Relaxed structures from a DFT study of S on O's site in Al2O3 (R-3c); neutral

They can include metastable forms, forms that only their symmetry keeps from distorting, and reference structures, such as a clean host or a free molecule. Many lattices were held, and may come from another functional.

A supercell with the defect (32 Al, 47 O and 1 S atoms), relaxed in r2SCAN:
80
Lattice="-4.7539 -8.2341 0 -9.5079 0 0 -4.7539 -2.7447 -8.6536" pbc="T T T"
Al -14.236 -8.213 -8.426
Al -9.512 -8.209 -8.424
Al -11.886 -4.098 -8.399
Al -7.145 -4.111 -8.437
O -13.336 -9.592 -7.579
O -8.584 -9.56 -7.639
O -11.158 -8.336 -7.581
O -15.888 -8.25 -7.617
O -13.525 -6.738 -7.565
O -8.782 -6.725 -7.58
O -10.971 -5.469 -7.551
O -6.21 -5.46 -7.584
O -13.562 -4.228 -7.611
O -8.778 -4.221 -7.577
O -11.101 -2.58 -7.637
O -6.437 -2.621 -7.601
Al -4.822 -2.703 -6.824
Al -11.881 -6.864 -6.724
Al -7.131 -6.777 -6.736
Al -9.489 -2.745 -6.735
Al -16.486 -9.388 -6.368
Al -9.498 -5.501 -6.253
Al -11.905 -9.597 -6.249
Al -14.245 -5.464 -6.236
O -14.914 -9.682 -5.444
O -10.281 -9.702 -5.419
O -12.611 -8.135 -5.402
O -7.845 -8.058 -5.44
O -10.417 -6.876 -5.406
O -15.171 -6.848 -5.41
O -12.599 -5.668 -5.377
O -7.856 -5.59 -5.415
O -10.161 -4.044 -5.373
O -5.528 -4.024 -5.398
S -12.679 -2.745 -5.408
O -8.042 -2.745 -5.408
Al -9.491 -8.259 -4.581
Al -14.252 -8.223 -4.563
Al -7.151 -4.127 -4.568
Al -11.733 -4.336 -4.45
Al -11.885 -6.946 -4.081
Al -7.127 -6.859 -4.093
Al -9.49 -2.744 -4.082
Al -4.822 -2.786 -3.993
O -6.217 -8.254 -3.267
O -8.77 -6.983 -3.252
O -10.964 -8.263 -3.233
O -13.535 -6.996 -3.237
O -11.135 -5.471 -3.199
O -6.405 -5.385 -3.236
O -3.83 -4.163 -3.178
O -8.582 -4.13 -3.238
O -11.1 -2.907 -3.179
O -6.436 -2.866 -3.216
O -8.779 -1.266 -3.239
O -4.055 -1.259 -3.206
Al -9.482 -5.51 -2.391
Al -4.758 -5.514 -2.393
Al -7.145 -1.379 -2.38
Al -2.378 -1.391 -2.418
Al -14.275 -8.245 -1.93
Al -9.509 -8.241 -1.922
Al -11.89 -4.113 -1.875
Al -7.134 -4.119 -1.915
O -12.621 -8.352 -1.09
O -7.86 -8.344 -1.088
O -5.492 -6.755 -1.097
O -10.224 -6.748 -1.088
O -12.804 -5.49 -1.081
O -8.046 -5.49 -1.081
O -10.223 -4.233 -1.076
O -5.491 -4.226 -1.067
O -7.861 -2.638 -1.075
O -3.114 -2.629 -1.074
O -10.439 -1.369 -1.089
O -5.685 -1.376 -1.074
Al -11.89 -6.866 -0.289
Al -7.134 -6.86 -0.248
Al -9.509 -2.737 -0.242
Al -4.766 -2.733 -0.233

A supercell with the defect (64 Al, 95 O and 1 S atoms), relaxed in r2SCAN:
160
Lattice="9.5079 -5.4894 -4.3268 0 10.9788 -4.3268 9.5079 5.4894 4.3268" pbc="T T T"
Al 9.436 5.535 -6.828
Al 12.044 7.075 -6.372
Al 9.506 2.764 -6.237
Al 7.097 6.877 -6.245
O 8.584 1.375 -5.406
O 11.164 2.57 -5.377
O 8.723 4.208 -5.395
O 6.193 5.489 -5.408
S 11.086 5.489 -5.408
O 4.018 6.753 -5.4
O 8.723 6.77 -5.421
O 13.617 6.788 -5.445
O 6.385 8.357 -5.41
O 11.164 8.408 -5.44
Al 9.496 0.004 -4.57
Al 7.097 4.101 -4.572
Al 4.744 8.244 -4.566
Al 9.506 8.215 -4.58
Al 14.283 8.246 -4.561
Al 12.044 3.904 -4.445
Al 9.497 -2.72 -4.112
Al 11.87 1.303 -4.087
Al 7.126 1.371 -4.085
Al 4.746 5.494 -4.089
Al 14.289 5.49 -4.08
Al 2.375 9.631 -4.081
Al 7.135 9.604 -4.089
Al 11.884 9.605 -4.088
Al 16.633 9.597 -4.099
Al 9.436 5.444 -3.989
O 10.432 -4.068 -3.324
O 7.849 -2.849 -3.258
O 10.23 -1.247 -3.254
O 5.664 4.114 -3.254
O 12.8 8.213 -3.259
O 0.695 9.493 -3.285
O 10.237 9.492 -3.253
O 3.166 11.144 -3.314
O 17.327 11.097 -3.272
O 5.48 -1.259 -3.242
O 8.044 0 -3.245
O 12.822 0 -3.245
O 10.23 1.247 -3.236
O 5.48 1.259 -3.249
O 7.849 2.849 -3.232
O 12.635 2.764 -3.19
O 10.432 4.068 -3.167
O 15.196 4.109 -3.232
O 12.674 5.324 -3.176
O 3.102 5.384 -3.249
O 7.819 5.371 -3.218
O 0.729 6.976 -3.237
O 5.478 6.975 -3.243
O 10.203 6.975 -3.205
O 14.997 6.975 -3.243
O 8.044 8.233 -3.243
O 17.552 8.235 -3.247
O 3.292 8.255 -3.231
O 5.49 9.493 -3.247
O 14.986 9.493 -3.247
O 7.863 11.088 -3.247
O 12.609 11.084 -3.241
O 10.428 12.346 -3.233
O 15.172 12.354 -3.237
Al 7.126 -1.371 -2.405
Al 11.87 -1.303 -2.403
Al 4.75 2.745 -2.42
Al 9.497 2.72 -2.378
Al 14.29 2.73 -2.373
Al 11.883 6.838 -2.409
Al 2.376 6.863 -2.402
Al 7.125 6.871 -2.391
Al 16.643 6.864 -2.401
Al 4.781 10.978 -2.41
Al 9.51 10.971 -2.404
Al 14.254 10.974 -2.401
Al 4.754 0.003 -1.925
Al 9.496 -0.004 -1.921
Al 14.274 -0.002 -1.92
Al 2.385 4.121 -1.94
Al 7.126 4.112 -1.916
Al 11.873 4.107 -1.863
Al 16.641 4.121 -1.927
Al 4.776 8.222 -1.929
Al 9.509 8.232 -1.923
Al 14.252 8.224 -1.924
Al 7.142 12.355 -1.923
Al 11.879 12.353 -1.914
O 3.83 -1.368 -1.085
O 8.584 -1.376 -1.084
O 13.348 -1.366 -1.082
O 6.402 -0.108 -1.083
O 11.157 -0.087 -1.086
O 15.911 -0.11 -1.086
O 4.026 1.502 -1.106
O 8.778 1.477 -1.075
O 13.547 1.47 -1.062
O 6.214 2.742 -1.085
O 15.722 2.747 -1.078
O 1.457 2.759 -1.118
O 4.04 4.019 -1.101
O 8.771 3.999 -1.066
O 13.534 3.987 -1.057
O 18.286 4.013 -1.088
O 1.649 5.576 -1.077
O 6.404 5.6 -1.077
O 11.153 5.6 -1.067
O 15.91 5.597 -1.081
O 3.84 6.855 -1.082
O 8.586 6.858 -1.075
O 13.338 6.858 -1.078
O 6.416 8.115 -1.08
O 11.159 8.121 -1.083
O 15.893 8.111 -1.08
O 8.785 9.716 -1.084
O 13.526 9.715 -1.09
O 6.236 10.979 -1.082
O 10.964 10.979 -1.082
O 8.785 12.241 -1.079
O 6.416 13.842 -1.083
O 11.159 13.837 -1.08
O 10.965 2.731 -1.045
O 4.109 9.68 -1.045
Al 2.365 1.382 -0.3
Al 7.133 1.368 -0.236
Al 11.893 1.369 -0.224
Al 16.634 1.377 -0.247
Al 4.767 5.492 -0.243
Al 9.503 5.486 -0.234
Al 14.262 5.486 -0.239
Al 7.142 9.603 -0.24
Al 11.879 9.604 -0.249
Al 9.509 13.726 -0.241
Al 4.782 2.759 0.21
Al 7.138 6.861 0.243
Al 11.883 6.864 0.236
Al 9.51 10.987 0.24
Al 9.513 2.74 0.255
Al 14.258 2.744 0.256
O 3.127 2.726 1.027
O 5.689 1.381 1.069
O 7.865 2.632 1.086
O 12.613 2.629 1.094
O 5.494 4.231 1.075
O 10.236 4.228 1.085
O 8.054 5.489 1.082
O 12.803 5.489 1.082
O 5.494 6.748 1.088
O 10.236 6.751 1.078
O 7.865 8.347 1.078
O 12.613 8.35 1.07
O 10.428 9.612 1.07
O 7.863 10.87 1.083
Al 7.138 4.117 1.92
Al 11.883 4.115 1.927
Al 9.513 8.238 1.908
Al 9.503 5.493 2.397
O 8.586 4.121 3.239
O 11.153 5.379 3.231
O 8.771 6.979 3.229

A supercell with the defect (32 Al, 47 O and 1 S atoms), relaxed in HSE06:
80
Lattice="-4.7509 -8.2288 0 -9.5018 0 0 -4.7509 -2.7429 -8.6486" pbc="T T T"
Al -14.228 -8.208 -8.42
Al -9.507 -8.204 -8.418
Al -11.88 -4.095 -8.392
Al -7.142 -4.108 -8.432
O -13.328 -9.586 -7.575
O -8.579 -9.553 -7.635
O -11.152 -8.331 -7.576
O -15.879 -8.244 -7.612
O -13.518 -6.734 -7.56
O -8.777 -6.72 -7.575
O -6.207 -5.455 -7.58
O -13.554 -4.226 -7.606
O -8.774 -4.219 -7.573
O -11.096 -2.579 -7.631
O -6.434 -2.619 -7.597
O -10.965 -5.466 -7.546
Al -4.82 -2.701 -6.823
Al -11.874 -6.86 -6.722
Al -7.127 -6.771 -6.733
Al -9.484 -2.744 -6.732
Al -16.475 -9.38 -6.363
Al -11.898 -9.59 -6.244
Al -14.237 -5.46 -6.231
Al -9.493 -5.498 -6.249
O -14.905 -9.676 -5.439
O -10.275 -9.696 -5.417
O -12.604 -8.13 -5.399
O -7.842 -8.052 -5.437
O -10.412 -6.872 -5.403
O -15.163 -6.844 -5.407
O -12.592 -5.665 -5.374
O -7.852 -5.587 -5.412
O -10.155 -4.041 -5.371
O -5.525 -4.022 -5.393
S -12.674 -2.743 -5.405
O -8.039 -2.743 -5.405
Al -9.486 -8.255 -4.58
Al -14.244 -8.217 -4.561
Al -7.147 -4.125 -4.566
Al -11.725 -4.335 -4.449
Al -11.878 -6.944 -4.078
Al -7.123 -6.855 -4.089
Al -9.485 -2.742 -4.078
Al -4.821 -2.785 -3.988
O -6.214 -8.248 -3.265
O -10.958 -8.259 -3.231
O -13.528 -6.992 -3.235
O -8.766 -6.979 -3.25
O -11.129 -5.468 -3.198
O -6.402 -5.382 -3.234
O -3.828 -4.161 -3.176
O -8.577 -4.128 -3.236
O -11.095 -2.905 -3.179
O -6.433 -2.864 -3.213
O -8.775 -1.265 -3.237
O -4.053 -1.258 -3.204
Al -9.477 -5.507 -2.391
Al -4.756 -5.511 -2.392
Al -7.142 -1.378 -2.378
Al -2.378 -1.391 -2.418
Al -14.267 -8.24 -1.928
Al -9.504 -8.236 -1.919
Al -11.884 -4.11 -1.873
Al -7.131 -4.117 -1.913
O -12.615 -8.348 -1.089
O -7.856 -8.338 -1.088
O -5.49 -6.751 -1.097
O -10.219 -6.744 -1.087
O -12.796 -5.486 -1.081
O -8.043 -5.486 -1.081
O -10.217 -4.23 -1.075
O -5.488 -4.223 -1.065
O -7.857 -2.636 -1.074
O -3.114 -2.627 -1.073
O -10.433 -1.368 -1.088
O -5.683 -1.375 -1.073
Al -11.884 -6.862 -0.29
Al -7.131 -6.855 -0.249
Al -9.504 -2.735 -0.242
Al -4.765 -2.731 -0.234

A supercell with the defect (32 Al, 47 O and 1 S atoms), relaxed in PBEsol:
80
Lattice="-4.7727 -8.2666 0 -9.5455 0 0 -4.7727 -2.7555 -8.6721" pbc="T T T"
Al -7.175 -4.127 -8.454
Al -14.292 -8.246 -8.44
Al -9.551 -8.242 -8.439
Al -11.935 -4.113 -8.412
O -8.615 -9.598 -7.652
O -11.147 -2.588 -7.652
O -13.388 -9.631 -7.596
O -11.204 -8.371 -7.596
O -15.953 -8.281 -7.637
O -13.581 -6.762 -7.581
O -8.819 -6.75 -7.596
O -11.014 -5.491 -7.566
O -6.233 -5.48 -7.601
O -13.617 -4.245 -7.626
O -8.815 -4.24 -7.593
O -6.466 -2.63 -7.617
Al -7.16 -6.802 -6.754
Al -9.529 -2.757 -6.752
Al -4.843 -2.714 -6.841
Al -11.929 -6.892 -6.742
Al -16.553 -9.423 -6.38
Al -11.953 -9.635 -6.26
Al -9.538 -5.523 -6.263
Al -14.301 -5.484 -6.246
O -14.974 -9.723 -5.454
O -7.877 -8.088 -5.452
O -10.321 -9.745 -5.43
O -12.661 -8.167 -5.414
O -15.234 -6.875 -5.423
O -10.462 -6.904 -5.417
O -12.649 -5.692 -5.389
O -7.887 -5.614 -5.426
O -10.202 -4.058 -5.385
O -5.549 -4.036 -5.41
S -12.731 -2.756 -5.419
O -8.078 -2.756 -5.42
Al -14.31 -8.255 -4.576
Al -9.528 -8.294 -4.594
Al -7.181 -4.143 -4.58
Al -11.781 -4.355 -4.461
Al -11.933 -6.976 -4.086
Al -7.156 -6.886 -4.098
Al -9.529 -2.754 -4.088
Al -4.843 -2.797 -4
O -6.241 -8.286 -3.274
O -8.807 -7.012 -3.259
O -11.006 -8.298 -3.24
O -13.591 -7.025 -3.243
O -11.182 -5.495 -3.202
O -6.432 -5.404 -3.243
O -3.842 -4.18 -3.188
O -8.616 -4.146 -3.245
O -11.146 -2.921 -3.187
O -6.465 -2.879 -3.223
O -8.817 -1.268 -3.246
O -4.073 -1.263 -3.214
Al -9.52 -5.532 -2.399
Al -4.778 -5.535 -2.401
Al -7.175 -1.384 -2.386
Al -2.389 -1.398 -2.428
Al -14.333 -8.278 -1.931
Al -9.547 -8.274 -1.922
Al -11.938 -4.13 -1.876
Al -7.164 -4.135 -1.916
O -12.672 -8.387 -1.091
O -7.891 -8.379 -1.091
O -10.263 -6.774 -1.089
O -5.514 -6.781 -1.099
O -12.858 -5.511 -1.083
O -8.08 -5.511 -1.084
O -10.262 -4.252 -1.079
O -5.512 -4.244 -1.07
O -7.892 -2.646 -1.077
O -3.128 -2.638 -1.077
O -10.483 -1.375 -1.091
O -5.711 -1.381 -1.076
Al -11.938 -6.893 -0.293
Al -7.164 -6.888 -0.252
Al -9.547 -2.748 -0.246
Al -4.787 -2.744 -0.237
